Relaxed structures: CuGaW2O8

One point defect at a time was put into CuGaW2O8: W vacancy (6-fold site); Ga-on-W antisite (6-fold site); Cu interstitial. The perfect cell has 24 atoms. Its lattice was held, and the atoms relaxed.

CuGaW2O8 (P2), relaxed in PBEsol:
{"group": "P2", "cell": {"a": 4.598, "b": 5.635, "c": 4.923, "beta": 90.68}, "sites": [["Cu", "1d", 0.5, 0.673, 0.5], ["Ga", "1c", 0.5, 0.3385, 0], ["O", "2e", 0.2089, 0.8944, 0.6812], ["O", "2e", 0.2336, 0.1165, 0.1775], ["O", "2e", 0.2599, 0.3706, 0.6658], ["O", "2e", 0.2632, 0.6156, 0.1442], ["W", "1a", 0, 0.8207, 0], ["W", "1b", 0, 0.1736, 0.5]]}

A neutral W vacancy (6-fold site) in CuGaW2O8 (P2), 24-atom cell, spin-polarized, relaxed in PBEsol:
23
Lattice="-4.5445 0 -4.9186 4.6523 0 -4.9272 4.5984 -5.6345 -0.0043" pbc="T T T"
O 1.305 -2.075 -8.97
O 3.379 -3.281 -8.231
Cu 2.461 -1.99 -7.379
O 1.269 -3.663 -6.581
O 1.27 -0.847 -6.507
O -1.143 -2.075 -5.798
O 3.626 -5.005 -5.694
O 3.45 -2.166 -5.707
W 0.034 -0.76 -5.182
Ga 2.353 -3.66 -4.925
Ga 6.951 -3.635 -4.929
W 4.672 -0.76 -4.668
O 1.08 -5.005 -4.156
O 5.74 -4.981 -4.078
O 1.256 -2.166 -4.143
O -0.855 -0.661 -3.405
O 3.437 -3.663 -3.269
O 3.436 -0.847 -3.343
W 4.625 -4.804 -2.466
Cu 2.245 -1.99 -2.471
O 1.327 -3.281 -1.619
O 0.908 -0.661 -1.518
O 3.511 -4.981 -0.854

A neutral W vacancy (6-fold site) in CuGaW2O8 (P2), 24-atom cell, spin-polarized, relaxed in r2SCAN:
23
Lattice="-4.559 0 -4.9241 4.66 0 -4.9262 4.6095 -5.649 -0.001" pbc="T T T"
O 1.312 -2.103 -9.012
O 3.41 -3.338 -8.191
Cu 2.487 -1.972 -7.343
O 1.294 -3.667 -6.605
O 1.247 -0.825 -6.499
O -1.161 -2.103 -5.764
O 3.613 -5.033 -5.672
O 3.478 -2.172 -5.695
W 0.008 -0.78 -5.186
Ga 2.355 -3.653 -4.926
Ga 6.965 -3.667 -4.927
W 4.702 -0.78 -4.666
O 1.098 -5.033 -4.179
O 1.232 -2.172 -4.156
O 5.745 -4.956 -4.08
O 3.464 -0.825 -3.353
O -0.852 -0.654 -3.387
O 3.417 -3.667 -3.246
W 4.635 -4.801 -2.464
Cu 2.223 -1.972 -2.509
O 1.3 -3.338 -1.661
O 0.902 -0.654 -1.538
O 3.525 -4.956 -0.847
